Relaxed structures: TiTaWMo

In TiTaWMo, every Ti atom was replaced by Zr, Ag or Hf. Each began in the structure of TiTaWMo, and the atoms and the lattice relaxed within its symmetry.

TiTaWMo (Pm), relaxed in PBEsol (our DFT code):
{"group": "Pm", "cell": {"a": 2.785, "b": 4.489, "c": 5.223, "beta": 100.98}, "sites": [["Mo", "1a", 0.0074, 0, 0.9985], ["Ta", "1a", 0.489, 0, 0.499], ["Ti", "1b", 0.7673, 0.5, 0.2471], ["W", "1b", 0.2362, 0.5, 0.7553]]}

TiTaWMo (Pm), relaxed in LDA (VASP):
{"group": "Pm", "cell": {"a": 2.772, "b": 4.454, "c": 5.183, "beta": 100.97}, "sites": [["Mo", "1a", 0.0062, 0, 0.9989], ["Ta", "1a", 0.4903, 0, 0.4986], ["Ti", "1b", 0.7655, 0.5, 0.2472], ["W", "1b", 0.2381, 0.5, 0.7553]]}

TiTaWMo (Pm), relaxed in r2SCAN+rVV10 (VASP):
{"group": "Pm", "cell": {"a": 2.802, "b": 4.526, "c": 5.251, "beta": 101.12}, "sites": [["Mo", "1a", 0.0101, 0, 0.9985], ["Ta", "1a", 0.4859, 0, 0.4988], ["Ti", "1b", 0.7702, 0.5, 0.2475], ["W", "1b", 0.2338, 0.5, 0.7552]]}

ZrTaWMo (Pm), relaxed in PBEsol (our DFT code):
{"group": "Pm", "cell": {"a": 2.872, "b": 4.525, "c": 5.388, "beta": 100.77}, "sites": [["Mo", "1a", 0.0072, 0, 0.9901], ["Ta", "1a", 0.4891, 0, 0.5093], ["W", "1b", 0.2383, 0.5, 0.7544], ["Zr", "1b", 0.7654, 0.5, 0.2462]]}

ZrTaWMo (Pm), relaxed in LDA (VASP):
{"group": "Pm", "cell": {"a": 2.855, "b": 4.501, "c": 5.353, "beta": 100.75}, "sites": [["Mo", "1a", 0.006, 0, 0.9904], ["Ta", "1a", 0.4903, 0, 0.5088], ["W", "1b", 0.2398, 0.5, 0.7544], ["Zr", "1b", 0.7639, 0.5, 0.2464]]}

ZrTaWMo (Pm), relaxed in r2SCAN+rVV10 (VASP):
{"group": "Pm", "cell": {"a": 2.902, "b": 4.548, "c": 5.419, "beta": 100.9}, "sites": [["Mo", "1a", 0.0101, 0, 0.99], ["Ta", "1a", 0.4853, 0, 0.5091], ["W", "1b", 0.2362, 0.5, 0.7545], ["Zr", "1b", 0.7684, 0.5, 0.2464]]}

AgTaWMo (Pm), relaxed in PBEsol (our DFT code):
{"group": "Pm", "cell": {"a": 2.692, "b": 4.444, "c": 5.603, "beta": 103.11}, "sites": [["Ag", "1b", 0.7608, 0.5, 0.25], ["Mo", "1a", 0.0274, 0, 0.9817], ["Ta", "1a", 0.4783, 0, 0.5089], ["W", "1b", 0.2335, 0.5, 0.7593]]}

AgTaWMo (Pm), relaxed in LDA (VASP):
{"group": "Pm", "cell": {"a": 2.673, "b": 4.415, "c": 5.588, "beta": 103.44}, "sites": [["Ag", "1b", 0.7606, 0.5, 0.25], ["Mo", "1a", 0.0304, 0, 0.9826], ["Ta", "1a", 0.4749, 0, 0.5082], ["W", "1b", 0.234, 0.5, 0.7592]]}

AgTaWMo (Pm), relaxed in r2SCAN+rVV10 (VASP):
{"group": "Pm", "cell": {"a": 2.702, "b": 4.5, "c": 5.568, "beta": 101.89}, "sites": [["Ag", "1b", 0.7568, 0.5, 0.2504], ["Mo", "1a", 0.0215, 0, 0.9824], ["Ta", "1a", 0.487, 0, 0.5085], ["W", "1b", 0.2347, 0.5, 0.7587]]}

HfTaWMo (Pm), relaxed in PBEsol (our DFT code):
{"group": "Pm", "cell": {"a": 2.87, "b": 4.529, "c": 5.359, "beta": 101.05}, "sites": [["Hf", "1b", 0.7684, 0.5, 0.2463], ["Mo", "1a", 0.0127, 0, 0.9922], ["Ta", "1a", 0.4821, 0, 0.5069], ["W", "1b", 0.2369, 0.5, 0.7546]]}

HfTaWMo (Pm), relaxed in LDA (VASP):
{"group": "Pm", "cell": {"a": 2.854, "b": 4.498, "c": 5.315, "beta": 101.01}, "sites": [["Hf", "1b", 0.7667, 0.5, 0.2464], ["Mo", "1a", 0.0108, 0, 0.9929], ["Ta", "1a", 0.4839, 0, 0.5063], ["W", "1b", 0.2386, 0.5, 0.7544]]}

HfTaWMo (Pm), relaxed in r2SCAN+rVV10 (VASP):
{"group": "Pm", "cell": {"a": 2.889, "b": 4.562, "c": 5.383, "beta": 101.19}, "sites": [["Hf", "1b", 0.7713, 0.5, 0.2464], ["Mo", "1a", 0.0163, 0, 0.993], ["Ta", "1a", 0.4778, 0, 0.5059], ["W", "1b", 0.2346, 0.5, 0.7547]]}

HfTaWMo (Pm), held on the lattice of TiTaWMo, relaxed in r2SCAN (our DFT code):
{"group": "Pm", "cell": {"a": 2.806, "b": 4.529, "c": 5.255, "beta": 101.17}, "sites": [["Hf", "1b", 0.7681, 0.5, 0.2472], ["Mo", "1a", 0.0124, 0, 0.9944], ["Ta", "1a", 0.483, 0, 0.5043], ["W", "1b", 0.2365, 0.5, 0.754]]}

HfTaWMo (Pm), held on the lattice of TiTaWMo, relaxed in PBEsol (our DFT code):
{"group": "Pm", "cell": {"a": 2.785, "b": 4.489, "c": 5.223, "beta": 100.98}, "sites": [["Hf", "1b", 0.7658, 0.5, 0.2471], ["Mo", "1a", 0.0091, 0, 0.9942], ["Ta", "1a", 0.4863, 0, 0.5046], ["W", "1b", 0.2388, 0.5, 0.7541]]}

HfTaWMo (Pm), held on the lattice of TiTaWMo, relaxed in LDA (VASP):
{"group": "Pm", "cell": {"a": 2.772, "b": 4.454, "c": 5.184, "beta": 100.97}, "sites": [["Hf", "1b", 0.7643, 0.5, 0.2472], ["Mo", "1a", 0.0073, 0, 0.9946], ["Ta", "1a", 0.4879, 0, 0.5041], ["W", "1b", 0.2404, 0.5, 0.7541]]}

HfTaWMo (Pm), held on the lattice of TiTaWMo, relaxed in r2SCAN+rVV10 (VASP):
{"group": "Pm", "cell": {"a": 2.802, "b": 4.526, "c": 5.251, "beta": 101.13}, "sites": [["Hf", "1b", 0.7681, 0.5, 0.2471], ["Mo", "1a", 0.0125, 0, 0.995], ["Ta", "1a", 0.483, 0, 0.5039], ["W", "1b", 0.2364, 0.5, 0.7541]]}
